Orthorhombic Y3Ni4Ge4 from first principles

The starting structure is that of Ho3Cu4Si4 (Immm), with Cu replaced by Ni, Ho replaced by Y, and Si replaced by Ge.

Method
VASP relaxed the atoms and the lattice in PBE, with PBE PAW potentials (Ni_pv, Ge_d, Y_sv), a 520 eV cutoff, Gaussian smearing of 0.1 eV and 7×7×7 k-points along the computed cell's own vectors. The spins are collinear and spin–orbit coupling is left out, so no moment has an orbital part. An atom's moment is the part within a sphere round it, so the atoms' moments needn't add up to the cell's.

Computing times, on virtual CPUs of a shared Intel Xeon server
Method | k-points | Work | Runs | Total CPU time
PBE (VASP) | 7×7×7 | 1 cell of 11 atoms, relaxed | 6 | 11 h
A total includes any relaxation, mostly from another method's geometry, and further runs for band edges, spin states, other properties or references, whose cells and meshes can differ.

The PBE formation energy is against the pure elements, each relaxed by the same method, and has no fitted corrections. In a test on known compounds, such values lay typically 0.05 eV per atom from measured enthalpies, and over 0.18 in one case of ten. It doesn't show whether the crystal is stable against other compounds.

Structure
The crystal is orthorhombic (Immm). Its 11-atom cell in extended XYZ format, in Å:
11
Lattice="-4.0877 0 0 0 6.7249 0 2.0439 -3.3624 -6.7583" pbc="T T T"
Ni -2.044 -1.309 -4.361
Ni 0 2.053 -2.398
Ni -2.044 1.309 -4.361
Ni 0 4.672 -2.398
Ge 0 1.305 0
Ge 0 5.42 0
Ge 0 0 -3.816
Ge -2.044 3.362 -2.942
Y 0 3.362 -5.016
Y -2.044 0 -1.742
Y -2.044 3.362 0

Spin moments in μB, in the same order of atoms:
PBE: 0.00 0.00 0.00 0.00 0.00 0.00 0.00 0.00 0.00 0.00 0.00

Results
Net spin moment of the 11-atom cell: PBE gives 0.00 μB
Formation energy: PBE gives −0.738 eV/atom
Volume: PBE gives 16.89 Å³ per atom

In PBE the state given has no atom with a moment of 0.1 μB or more, and no gap or one of under 0.1 eV. Its spins started with sizes of 1.5 μB on Ni. The crystal was first relaxed from a start with parallel spins, and two other patterns of signs were then tried at that geometry. Both ended with much the same moments as the first. An order that wasn't tried may lie lower. The relaxation kept the symmetry of the atoms and their starting spins. Any distortions of under 0.02 Å were then averaged out.